Trigonal AuNiCo6In4 from first principles

AuNiCo6In4 was modelled from AuAgCu6In4 (P3m1; itself made from Cu2In by substitution) by replacing Cu by Co, then replacing Ag by Ni.

The geometry is from r2SCAN (VASP, 450 eV cutoff) under symmetry constraints. Values from PBEsol (VASP) and the machine-learned potential MACE-MPA-0 follow a separate relaxation.

Computing times, on virtual CPUs of a shared Intel Xeon server
Method | k-points | One run
r2SCAN (VASP) | 9×9×3 | not given
PBEsol (VASP) | 9×9×3 | not given
MACE-MPA-0 | n/a | under 1 s on 1 CPU
PBEsol+DMFT (w2dynamics) | 10×10×4 | 26 min on 16 CPUs
One run is the wall time to compute the 12-atom cell from scratch, at fixed geometry with those k-points, plus any analysis of its bands, orbitals and charges, which differs between methods. DMFT's k-points and times are for primitive cells, which can have fewer atoms, and one run covers its bands and all the iterations of its loop.

r2SCAN tends to overstate a metal's moments. The spins were started parallel, and another order may lie lower.

Formation energy (eV/atom): r2SCAN gives 0.147, PBEsol gives 0.181, MACE-MPA-0 gives 0.194
Spin moment per atom (μB): r2SCAN gives 0.84, PBEsol gives 0.62
Volume per atom (Å³): r2SCAN gives 14.82, PBEsol gives 14.24, MACE-MPA-0 gives 14.73
Bulk modulus (GPa): MACE-MPA-0 gives 125

It has no band gap in r2SCAN, and the states at the Fermi level are mainly Co d. Dynamical mean-field theory (PBEsol+DMFT in w2dynamics; U = 7.3 eV and J = 0.88 eV on Co d; U = 8.5 eV and J = 0.93 eV on Ni d) describes the paramagnet at 600 K. Such results depend on U and J. The paramagnet is a metal whose quasiparticles are damped, so its mass enhancement is rough. It has a mass enhancement of 2.6 and unscreened d moments of up to 1.8 μB.

At 0 K, MACE-MPA-0 finds no imaginary vibration in a supercell of 48 atoms. In r2SCAN it is unstable against its elements.

data_AuNiCo6In4
_symmetry_space_group_name_H-M 'P3m1'
_symmetry_Int_Tables_number 156
_cell_length_a 4.31
_cell_length_b 4.31
_cell_length_c 11.051
_cell_angle_alpha 90
_cell_angle_beta 90
_cell_angle_gamma 120
loop_
_atom_site_label
_atom_site_fract_x
_atom_site_fract_y
_atom_site_fract_z
Co1 0.3333 0.6667 0.0165
Co2 0.3333 0.6667 0.2475
Co3 0 0 0.1671
Co4 0.6667 0.3333 0.3206
Co5 0.3333 0.6667 0.4778
Co6 0.3333 0.6667 0.8004
Ni1 0.6667 0.3333 0.8149
In1 0 0 0.398
In2 0.6667 0.3333 0.0886
In3 0 0 0.9204
In4 0.6667 0.3333 0.5732
Au1 0 0 0.6748